Relaxed structures: CrPS3Te

In a sheet of CrPS3Te, one Cr atom in 6 was replaced by Mn, Co or Zn. All runs used one cell of 36 atoms, in which the atoms and the in-plane lattice relaxed.

A sheet of CrPS3Te, spin-polarized, relaxed in PBEsol (our DFT code):
36
Lattice="9.8157 -6.351 0 1.1867 12.5947 0 0 0 16.5873" pbc="T T F"
S 9.459 -4.054 6.516
S 4.698 -0.651 6.516
S 6.582 2.261 6.516
S 8.761 5.628 6.516
S 1.821 5.664 6.516
S 3.706 8.577 6.516
Te 5.855 -3.789 6.879
Te 2.979 2.527 6.879
Te 9.918 2.491 6.879
P 7.919 -5.124 7.303
P 5.043 1.192 7.303
P 2.166 7.507 7.303
S 1.175 -0.761 7.373
S 8.115 -0.796 7.373
S 5.238 5.519 7.373
Cr 5.998 -1.49 8.294
Cr 7.88 1.419 8.294
Cr 0.941 1.454 8.294
Cr 3.122 4.825 8.294
Cr 10.061 4.789 8.294
Cr 5.004 7.734 8.294
S 8.64 -5.59 9.214
S 5.764 0.725 9.214
S 2.888 7.04 9.214
P 8.836 -1.263 9.284
P 1.897 -1.227 9.284
P 5.96 5.052 9.284
Te 3.96 -2.562 9.709
Te 8.023 3.717 9.709
Te 1.084 3.753 9.709
S 7.296 -2.333 10.071
S 2.242 0.616 10.071
S 9.181 0.58 10.071
S 4.42 3.982 10.071
S 6.305 6.895 10.071
S 1.544 10.298 10.071

A sheet of CrPS3Te, spin-polarized, relaxed in HISS (our DFT code):
36
Lattice="9.8046 -6.3439 0 1.366 12.8599 0 0 0 16.5873" pbc="T T F"
S 9.447 -4.081 6.458
S 4.781 -0.544 6.458
S 6.634 2.321 6.458
S 1.968 5.857 6.458
S 8.96 5.915 6.458
S 3.821 8.722 6.458
Te 5.899 -3.817 6.895
Te 3.086 2.585 6.895
Te 10.078 2.642 6.895
P 7.932 -5.132 7.253
P 5.119 1.269 7.253
P 2.307 7.67 7.253
S 1.214 -0.786 7.424
S 8.206 -0.728 7.424
S 5.393 5.673 7.424
Cr 6.031 -1.428 8.294
Cr 0.961 1.485 8.294
Cr 7.953 1.543 8.294
Cr 3.218 4.973 8.294
Cr 10.21 5.031 8.294
Cr 5.14 7.944 8.294
S 8.59 -5.558 9.163
S 5.777 0.843 9.163
S 2.965 7.244 9.163
P 1.872 -1.211 9.334
P 8.864 -1.154 9.334
P 6.051 5.247 9.334
Te 3.906 -2.527 9.692
Te 1.093 3.874 9.692
Te 8.085 3.932 9.692
S 7.349 -2.206 10.129
S 2.211 0.601 10.129
S 9.203 0.659 10.129
S 4.536 4.195 10.129
S 6.39 7.06 10.129
S 1.723 10.597 10.129

A sheet of CrPS3Te, spin-polarized, relaxed in HSE06 (VASP):
36
Lattice="9.8162 -6.3513 0 1.3597 12.8628 0 0 0 16.5873" pbc="T T F"
S 9.465 -4.086 6.45
S 4.787 -0.554 6.45
S 6.646 2.319 6.45
S 1.968 5.85 6.45
S 8.966 5.904 6.45
S 3.827 8.723 6.45
Te 5.897 -3.815 6.891
Te 3.078 2.589 6.891
Te 10.075 2.643 6.891
P 7.949 -5.143 7.248
P 5.13 1.262 7.248
P 2.311 7.667 7.248
S 1.214 -0.786 7.42
S 8.212 -0.732 7.42
S 5.393 5.672 7.42
Cr 6.037 -1.432 8.294
Cr 0.961 1.485 8.294
Cr 7.958 1.538 8.294
Cr 3.218 4.973 8.294
Cr 10.215 5.026 8.294
Cr 5.139 7.943 8.294
S 8.602 -5.566 9.168
S 5.783 0.839 9.168
S 2.964 7.244 9.168
P 1.868 -1.208 9.339
P 8.865 -1.155 9.339
P 6.046 5.25 9.339
Te 3.92 -2.536 9.696
Te 1.101 3.869 9.696
Te 8.098 3.922 9.696
S 7.349 -2.212 10.138
S 2.21 0.608 10.138
S 9.208 0.661 10.138
S 4.53 4.193 10.138
S 6.389 7.066 10.138
S 1.711 10.597 10.138

Mn substituting for Cr in a sheet of CrPS3Te, 1 in 6, spin-polarized, relaxed in PBEsol (our DFT code):
36
Lattice="9.8713 -6.387 0 1.1066 12.5319 0 0 0 16.5873" pbc="T T F"
S 9.505 -4.093 6.523
S 4.686 -0.672 6.542
S 8.702 5.531 6.543
S 3.66 8.544 6.545
S 6.574 2.248 6.551
S 1.785 5.587 6.595
Te 9.908 2.415 6.861
Te 2.968 2.539 6.906
Te 6.992 8.717 6.876
S 8.107 -0.827 7.341
P 5.048 1.162 7.348
P 9.064 7.379 7.319
P 2.114 7.478 7.325
S 1.171 -0.752 7.363
S 5.159 5.454 7.366
Cr 6.015 -1.526 8.294
Cr 0.938 1.45 8.294
Cr 7.887 1.369 8.294
Cr 10.039 4.694 8.294
Mn 3.087 4.771 8.294
Cr 4.958 7.663 8.294
S 8.705 -5.627 9.224
P 8.862 -1.306 9.239
S 5.795 0.669 9.246
S 2.861 6.941 9.221
P 5.955 4.993 9.262
P 3.017 11.292 9.268
Te 8.014 3.64 9.726
Te 1.1 3.748 9.681
Te 5.086 9.95 9.711
S 7.338 -2.388 10.045
S 9.228 0.531 10.037
S 4.364 3.918 9.992
S 6.294 6.84 10.042
S 1.48 10.204 10.044
S 2.242 0.606 10.064

Co substituting for Cr in a sheet of CrPS3Te, 1 in 6, spin-polarized, relaxed in PBEsol (our DFT code):
36
Lattice="9.825 -6.357 0 1.1331 12.5221 0 0 0 16.5873" pbc="T T F"
S 9.469 -4.078 6.507
S 8.684 5.55 6.538
S 4.645 -0.621 6.565
S 6.549 2.275 6.561
S 1.794 5.573 6.626
S 3.638 8.542 6.566
Te 9.892 2.432 6.86
Te 6.984 8.729 6.865
Te 2.978 2.604 6.973
S 8.082 -0.799 7.325
P 2.113 7.448 7.349
P 9.049 7.399 7.305
S 1.181 -0.756 7.372
P 5.028 1.205 7.379
S 5.093 5.444 7.365
Cr 5.995 -1.505 8.294
Cr 0.938 1.45 8.294
Cr 7.87 1.393 8.294
Cr 10.021 4.717 8.294
Co 3.087 4.771 8.294
Cr 4.948 7.647 8.294
S 8.651 -5.59 9.215
P 8.863 -1.277 9.208
P 5.928 4.979 9.238
S 2.878 6.876 9.222
S 5.784 0.687 9.262
P 3.04 11.286 9.282
Te 1.155 3.783 9.614
Te 7.99 3.663 9.727
Te 5.1 9.947 9.722
S 7.355 -2.375 10.022
S 9.216 0.549 10.026
S 4.349 3.921 9.962
S 6.301 6.819 10.021
S 1.504 10.196 10.05
S 2.225 0.61 10.081

Co substituting for Cr in a sheet of CrPS3Te, 1 in 6, spin-polarized, relaxed in HISS (our DFT code):
36
Lattice="9.7806 -6.3283 0 1.329 12.7762 0 0 0 16.5873" pbc="T T F"
S 9.431 -4.074 6.447
S 4.719 -0.506 6.495
S 6.601 2.33 6.482
S 1.972 5.741 6.537
S 8.887 5.847 6.467
S 3.762 8.662 6.486
Te 10.037 2.584 6.881
Te 7.201 8.968 6.88
Te 3.086 2.671 6.98
P 7.911 -5.113 7.249
P 5.093 1.293 7.304
P 2.269 7.58 7.281
S 1.22 -0.779 7.427
S 8.172 -0.726 7.391
S 5.249 5.586 7.423
Cr 6.012 -1.431 8.294
Cr 0.966 1.492 8.294
Cr 7.927 1.529 8.294
Co 3.187 4.925 8.294
Cr 10.153 4.969 8.294
Cr 5.084 7.857 8.294
S 8.571 -5.535 9.16
S 5.77 0.829 9.197
S 2.944 7.077 9.164
P 1.875 -1.208 9.338
P 8.873 -1.153 9.284
P 5.984 5.176 9.306
Te 1.172 3.909 9.607
Te 8.025 3.886 9.706
Te 5.229 10.244 9.707
S 7.385 -2.231 10.093
S 2.199 0.604 10.14
S 9.201 0.648 10.106
S 4.429 4.151 10.05
S 6.36 6.981 10.101
S 1.691 10.502 10.121

Co substituting for Cr in a sheet of CrPS3Te, 1 in 6, spin-polarized, relaxed in HSE06 (VASP):
36
Lattice="9.797 -6.3389 0 1.3195 12.7795 0 0 0 16.5873" pbc="T T F"
S 9.453 -4.083 6.44
S 4.727 -0.519 6.487
S 6.614 2.326 6.474
S 1.97 5.736 6.53
S 8.893 5.834 6.459
S 3.765 8.669 6.482
Te 10.036 2.583 6.877
Te 7.193 8.97 6.876
Te 3.079 2.675 6.977
P 7.93 -5.126 7.245
P 5.105 1.283 7.3
P 2.271 7.579 7.277
S 1.219 -0.778 7.422
S 8.178 -0.732 7.385
S 5.244 5.583 7.419
Cr 6.02 -1.437 8.294
Cr 0.965 1.491 8.294
Cr 7.934 1.522 8.294
Co 3.185 4.923 8.294
Cr 10.16 4.963 8.294
Cr 5.083 7.855 8.294
S 8.588 -5.545 9.165
S 5.778 0.821 9.202
S 2.944 7.071 9.169
P 1.871 -1.206 9.342
P 8.876 -1.157 9.288
P 5.982 5.178 9.31
Te 1.179 3.905 9.611
Te 8.04 3.875 9.71
Te 5.234 10.237 9.711
S 7.386 -2.24 10.1
S 2.199 0.61 10.148
S 9.208 0.647 10.113
S 4.425 4.148 10.057
S 6.365 6.986 10.106
S 1.677 10.503 10.128

Zn substituting for Cr in a sheet of CrPS3Te, 1 in 6, spin-polarized, relaxed in PBEsol (our DFT code):
36
Lattice="9.7645 -6.3179 0 1.343 12.7802 0 0 0 16.5873" pbc="T T F"
S 4.826 -0.619 6.438
S 3.882 8.639 6.445
S 6.603 2.372 6.513
S 8.94 5.834 6.467
S 9.387 -3.982 6.551
Te 2.922 2.369 6.705
S 1.89 5.841 6.718
Te 5.817 -3.725 6.925
Te 9.979 2.648 6.923
P 5.065 1.244 7.231
S 5.644 5.925 7.288
P 9.211 7.672 7.301
S 8.143 -0.731 7.424
P 2.322 7.702 7.384
S 2.491 11.975 7.374
Cr 6.012 -1.413 8.294
Cr 0.92 1.422 8.294
Cr 7.907 1.516 8.294
Zn 2.929 4.528 8.294
Cr 10.14 4.967 8.294
Cr 5.101 7.883 8.294
S 5.761 0.811 9.163
P 6.074 5.274 9.203
S 9.902 7.18 9.213
S 3.092 7.576 9.3
P 3.224 11.546 9.286
P 8.824 -1.188 9.357
Te 3.983 -2.538 9.663
Te 8.09 3.87 9.664
Te 0.964 3.636 9.882
S 4.553 4.117 9.869
S 2.285 0.613 10.036
S 7.223 -2.169 10.15
S 9.222 0.678 10.075
S 6.29 7.082 10.142
S 1.658 10.546 10.12

Zn substituting for Cr in a sheet of CrPS3Te, 1 in 6, spin-polarized, relaxed in HISS (our DFT code):
36
Lattice="9.8011 -6.3416 0 1.4602 13.0015 0 0 0 16.5873" pbc="T T F"
S 4.88 -0.568 6.403
S 9.126 6.043 6.402
S 3.939 8.828 6.429
S 9.433 -4.057 6.475
S 6.646 2.361 6.453
Te 3.038 2.437 6.745
S 2.054 6.014 6.693
Te 5.907 -3.811 6.882
Te 10.151 2.74 6.941
P 5.131 1.265 7.197
P 9.395 7.847 7.237
S 5.759 6.04 7.309
P 2.439 7.865 7.368
S 2.661 12.174 7.434
S 8.227 -0.723 7.463
Cr 6.039 -1.411 8.294
Cr 0.941 1.455 8.294
Cr 7.977 1.584 8.294
Zn 3.013 4.657 8.294
Cr 10.28 5.144 8.294
Cr 5.23 8.083 8.294
S 5.77 0.867 9.124
P 6.175 5.448 9.219
S 10.014 7.416 9.153
S 3.15 7.728 9.278
P 8.852 -1.142 9.39
P 3.308 11.786 9.35
Te 8.141 4.041 9.647
Te 3.904 -2.515 9.705
Te 0.979 3.77 9.842
S 4.644 4.338 9.895
S 2.235 0.6 10.113
S 9.231 0.689 10.134
S 7.283 -2.123 10.184
S 6.438 7.211 10.159
S 1.772 10.801 10.185

Zn substituting for Cr in a sheet of CrPS3Te, 1 in 6, spin-polarized, relaxed in HSE06 (our DFT code):
36
Lattice="9.8159 -6.3512 0 1.4839 13.0543 0 0 0 16.5873" pbc="T T F"
S 4.908 -0.562 6.388
S 6.677 2.392 6.445
S 9.146 6.08 6.406
S 3.983 8.838 6.406
S 9.445 -4.054 6.477
Te 3.034 2.445 6.732
S 2.053 6.031 6.678
Te 5.895 -3.795 6.912
Te 10.169 2.779 6.935
P 5.154 1.282 7.187
P 9.423 7.896 7.246
S 5.781 6.088 7.316
P 2.456 7.89 7.349
S 2.675 12.23 7.417
S 8.248 -0.699 7.459
Cr 6.063 -1.391 8.294
Cr 0.941 1.455 8.294
Cr 8.002 1.606 8.294
Zn 3.021 4.669 8.294
Cr 10.316 5.183 8.294
Cr 5.243 8.104 8.294
S 5.798 0.886 9.128
P 6.19 5.474 9.238
S 10.06 7.452 9.17
S 3.184 7.768 9.271
P 3.341 11.831 9.341
P 8.873 -1.124 9.401
Te 3.939 -2.529 9.675
Te 8.184 4.064 9.652
Te 0.987 3.77 9.856
S 4.66 4.344 9.909
S 2.248 0.603 10.11
S 9.262 0.72 10.142
S 7.292 -2.105 10.199
S 6.43 7.255 10.181
S 1.798 10.834 10.181
